Relaxed structures: AgIn6Au5Sn3

In AgIn6Au5Sn3, one In atom in 12 (site 1 of 6) was replaced by Ga or Bi. All runs used one cell of 30 atoms, in which the atoms and the lattice relaxed.

AgIn6Au5Sn3 (P1), relaxed in PBEsol:
30
Lattice="-7.6799 2.3049 -0.0063 -0.0124 9.1784 -0.027 -2.0962 2.3263 -9.9234" pbc="T T T"
Au -2.214 6.926 -9.912
Au -2.22 11.515 -9.925
Ag -6.995 4.614 -9.474
Ag -7.002 9.203 -9.487
In -8.897 6.936 -8.568
In -8.903 11.525 -8.582
Au -6.245 6.907 -7.897
Au -6.251 11.496 -7.91
Sn -3.467 6.886 -7.487
Sn -3.474 11.475 -7.5
In -5.628 4.616 -6.5
In -5.634 9.205 -6.513
Au -2.739 9.184 -6.058
Au -2.733 4.595 -6.045
In -7.613 6.905 -5.426
In -7.619 11.495 -5.439
Sn -2.035 2.309 -4.493
Sn -2.041 6.898 -4.507
Au -6.967 4.613 -3.893
Au -6.973 9.203 -3.907
Sn -4.212 4.604 -3.556
Sn -4.218 9.193 -3.569
In -6.29 2.319 -2.308
In -6.297 6.908 -2.321
Au -3.497 2.317 -2.061
Au -3.503 6.907 -2.075
In -0.774 2.3 -1.433
In -0.78 6.889 -1.446
In -3.011 4.612 -0.488
In -3.017 9.201 -0.502

AgIn6Au5Sn3 (P1), relaxed in HSE06:
30
Lattice="-7.7529 2.3169 -0.0098 -0.0099 9.2348 -0.0321 -2.1186 2.3453 -10.0072" pbc="T T T"
Au -2.242 6.971 -9.994
Au -2.246 11.589 -10.01
Ag -7.057 4.648 -9.567
Ag -7.062 9.265 -9.583
In -8.984 11.596 -8.653
In -8.979 6.979 -8.637
Au -6.295 6.956 -7.957
Au -6.299 11.574 -7.974
Sn -3.496 6.927 -7.553
Sn -3.501 11.545 -7.569
In -5.669 9.268 -6.558
In -5.664 4.651 -6.542
Au -2.757 4.622 -6.09
Au -2.762 9.239 -6.106
In -7.687 6.949 -5.476
In -7.692 11.566 -5.492
Sn -2.056 6.941 -4.557
Sn -2.051 2.323 -4.541
Au -7.044 4.644 -3.924
Au -7.049 9.262 -3.94
Sn -4.267 4.631 -3.591
Sn -4.272 9.248 -3.608
In -6.358 2.336 -2.329
In -6.363 6.953 -2.345
Au -3.531 2.331 -2.11
Au -3.536 6.948 -2.127
In -0.8 6.93 -1.456
In -0.795 2.313 -1.44
In -3.036 4.639 -0.503
In -3.041 9.257 -0.519

AgIn6Au5Sn3 (P1), relaxed in HSEsol:
30
Lattice="-7.6545 2.2729 -0.0132 0.0051 9.1093 -0.0363 -2.092 2.3149 -9.8831" pbc="T T T"
Au -2.205 6.876 -9.869
Au -2.203 11.43 -9.887
Ag -6.97 4.577 -9.453
Ag -6.967 9.131 -9.471
In -8.855 11.425 -8.555
In -8.857 6.87 -8.537
Au -6.207 6.854 -7.866
Au -6.204 11.408 -7.885
Sn -3.45 6.834 -7.463
Sn -3.447 11.389 -7.481
In -5.594 4.579 -6.46
In -5.591 9.134 -6.478
Au -2.719 4.561 -6.018
Au -2.717 9.115 -6.036
In -7.583 6.844 -5.419
In -7.581 11.399 -5.437
Sn -2.019 2.291 -4.483
Sn -2.016 6.846 -4.501
Au -6.951 4.57 -3.878
Au -6.948 9.125 -3.896
Sn -4.21 4.566 -3.551
Sn -4.207 9.121 -3.569
In -6.279 2.294 -2.298
In -6.276 6.849 -2.316
Au -3.485 2.296 -2.085
Au -3.483 6.851 -2.103
In -0.781 2.28 -1.423
In -0.778 6.834 -1.441
In -2.987 4.575 -0.499
In -2.984 9.129 -0.517

Ga substituting for In (site 1 of 6) in AgIn6Au5Sn3 (P1), 1 in 12, relaxed in PBEsol:
30
Lattice="-7.6449 2.3038 -0.0292 -0.0166 9.1597 -0.031 -2.1153 2.3269 -9.9039" pbc="T T T"
Au -2.26 11.488 -9.916
Ag -6.993 4.606 -9.464
Ag -6.986 9.199 -9.442
In -8.86 6.932 -8.603
In -8.881 11.509 -8.611
Au -6.209 6.897 -7.902
Au -6.253 11.488 -7.869
Sn -3.423 6.879 -7.544
Sn -3.48 11.453 -7.484
In -5.611 4.628 -6.483
In -5.621 9.185 -6.497
Au -2.727 4.602 -6.055
Au -2.73 9.156 -6.057
In -7.588 6.899 -5.437
In -7.584 11.476 -5.386
Sn -2.029 2.31 -4.498
Sn -2.065 6.884 -4.492
Au -6.934 4.681 -3.855
Au -6.967 9.122 -3.864
Sn -4.208 4.6 -3.559
Sn -4.232 9.167 -3.571
Ga -6.293 6.905 -2.361
In -6.28 2.314 -2.33
Au -3.49 2.307 -2.076
Au -3.623 6.895 -2.08
In -0.851 6.873 -1.456
In -0.776 2.295 -1.432
In -2.99 4.606 -0.519
In -3.034 9.177 -0.503
Au -0.039 4.6 -0.102

Ga substituting for In (site 1 of 6) in AgIn6Au5Sn3 (P1), 1 in 12, relaxed in HSE06:
30
Lattice="-7.713 2.3129 -0.0263 -0.0086 9.2228 -0.0345 -2.1276 2.3445 -9.9835" pbc="T T T"
Au -2.265 11.567 -9.995
Ag -7.037 4.638 -9.548
Ag -7.034 9.261 -9.543
In -8.936 6.972 -8.656
In -8.95 11.579 -8.666
Au -6.251 6.949 -7.956
Au -6.286 11.564 -7.932
Sn -3.445 6.925 -7.598
Sn -3.491 11.53 -7.549
In -5.643 4.658 -6.525
In -5.646 9.249 -6.535
Au -2.75 4.632 -6.093
Au -2.746 9.218 -6.095
In -7.651 6.943 -5.476
In -7.645 11.551 -5.439
Sn -2.044 2.326 -4.541
Sn -2.069 6.929 -4.537
Au -7.006 4.704 -3.885
Au -7.026 9.186 -3.895
Sn -4.259 4.63 -3.588
Sn -4.272 9.226 -3.598
Ga -6.345 6.949 -2.369
In -6.339 2.328 -2.346
Au -3.518 2.323 -2.118
Au -3.631 6.937 -2.127
In -0.848 6.917 -1.466
In -0.789 2.309 -1.44
In -3.013 4.635 -0.528
In -3.043 9.238 -0.519
Au -0.05 4.627 -0.092

Ga substituting for In (site 1 of 6) in AgIn6Au5Sn3 (P1), 1 in 12, relaxed in HSEsol:
30
Lattice="-7.625 2.2744 -0.0314 -0.0004 9.0964 -0.0433 -2.1059 2.3205 -9.8595" pbc="T T T"
Au -2.233 11.415 -9.876
Ag -6.966 4.574 -9.436
Ag -6.958 9.136 -9.434
In -8.829 6.877 -8.56
In -8.838 11.42 -8.573
Au -6.178 6.855 -7.87
Au -6.209 11.407 -7.847
Sn -3.41 6.836 -7.513
Sn -3.453 11.375 -7.465
In -5.579 9.123 -6.46
In -5.581 4.597 -6.446
Au -2.718 4.574 -6.023
Au -2.705 9.096 -6.028
In -7.562 6.845 -5.426
In -7.548 11.389 -5.386
Sn -2.015 2.299 -4.485
Sn -2.036 6.837 -4.482
Au -6.941 9.054 -3.855
Au -6.925 4.637 -3.843
Sn -4.22 9.101 -3.565
Sn -4.211 4.568 -3.549
In -6.268 2.293 -2.317
Ga -6.27 6.851 -2.345
Au -3.479 2.292 -2.094
Au -3.588 6.844 -2.105
In -0.836 6.823 -1.454
In -0.781 2.274 -1.425
In -2.966 4.574 -0.527
In -2.996 9.113 -0.52
Au -0.045 4.563 -0.094

Bi substituting for In (site 1 of 6) in AgIn6Au5Sn3 (P1), 1 in 12, relaxed in PBEsol:
30
Lattice="-7.7303 2.3047 0.0162 -0.0063 9.1982 -0.0354 -2.0773 2.3389 -9.947" pbc="T T T"
Au -2.252 6.935 -9.879
Au -2.173 11.538 -9.939
Ag -7.005 4.623 -9.483
Ag -7.006 9.225 -9.479
In -8.935 6.95 -8.558
In -8.931 11.537 -8.575
Au -6.266 6.928 -7.912
Au -6.253 11.528 -7.938
Sn -3.488 6.918 -7.474
Sn -3.461 11.509 -7.525
In -5.643 4.631 -6.508
In -5.631 9.234 -6.524
Au -2.735 4.611 -6.054
Au -2.719 9.23 -6.065
In -7.663 6.918 -5.475
In -7.656 11.519 -5.499
Sn -2.036 2.328 -4.485
Sn -2.022 6.924 -4.522
Au -7.001 9.289 -3.958
Au -7.014 4.549 -3.92
Sn -4.212 4.588 -3.571
Sn -4.209 9.237 -3.592
In -6.315 2.323 -2.275
Bi -6.35 6.918 -2.322
Au -3.452 6.918 -2.079
Au -3.515 2.319 -2.043
In -0.796 2.269 -1.415
In -0.766 6.925 -1.435
In -3.037 4.623 -0.474
In -3.02 9.216 -0.497

Bi substituting for In (site 1 of 6) in AgIn6Au5Sn3 (P1), 1 in 12, relaxed in HSE06:
30
Lattice="-7.7972 2.3209 0.0111 -0.0071 9.2605 -0.0363 -2.1021 2.3556 -10.0332" pbc="T T T"
Au -2.274 6.983 -9.964
Au -2.207 11.615 -10.029
Ag -7.063 4.656 -9.573
Ag -7.062 9.293 -9.573
In -9.013 6.994 -8.636
In -9.014 11.62 -8.646
Au -6.31 6.983 -7.974
Au -6.303 11.606 -7.992
Sn -3.488 11.58 -7.593
Sn -3.512 6.967 -7.545
In -5.683 4.667 -6.553
In -5.664 9.299 -6.559
Au -2.768 4.64 -6.106
Au -2.74 9.291 -6.107
In -7.742 6.967 -5.537
In -7.723 11.598 -5.539
Sn -2.04 6.968 -4.574
Sn -2.058 2.345 -4.534
Au -7.09 4.588 -3.954
Au -7.076 9.346 -3.987
Sn -4.263 4.619 -3.609
Sn -4.258 9.303 -3.626
Bi -6.419 6.964 -2.353
In -6.379 2.342 -2.302
Au -3.548 2.337 -2.089
Au -3.49 6.965 -2.131
In -0.818 2.285 -1.42
In -0.793 6.968 -1.438
In -3.058 4.654 -0.488
In -3.049 9.278 -0.508

Bi substituting for In (site 1 of 6) in AgIn6Au5Sn3 (P1), 1 in 12, relaxed in HSEsol:
30
Lattice="-7.7078 2.2871 0.0134 -0.0031 9.1389 -0.0408 -2.0725 2.3291 -9.9029" pbc="T T T"
Au -2.169 11.466 -9.899
Au -2.24 6.895 -9.836
Ag -6.977 9.172 -9.452
Ag -6.98 4.597 -9.449
In -8.9 6.904 -8.523
In -8.897 11.467 -8.54
Au -6.231 6.893 -7.872
Au -6.222 11.455 -7.896
Sn -3.447 11.43 -7.501
Sn -3.473 6.878 -7.45
In -5.62 4.607 -6.466
In -5.595 9.179 -6.474
Au -2.733 4.583 -6.028
Au -2.701 9.17 -6.033
In -7.649 6.876 -5.469
In -7.627 11.443 -5.476
Sn -2.029 2.317 -4.47
Sn -2.007 6.877 -4.513
Au -7.009 4.528 -3.902
Au -6.987 9.223 -3.935
Sn -4.215 4.556 -3.565
Sn -4.202 9.181 -3.584
In -6.305 2.311 -2.265
Bi -6.339 6.873 -2.318
Au -3.508 2.306 -2.059
Au -3.446 6.873 -2.103
In -0.808 2.252 -1.401
In -0.78 6.878 -1.423
In -3.018 4.593 -0.482
In -3.003 9.157 -0.504
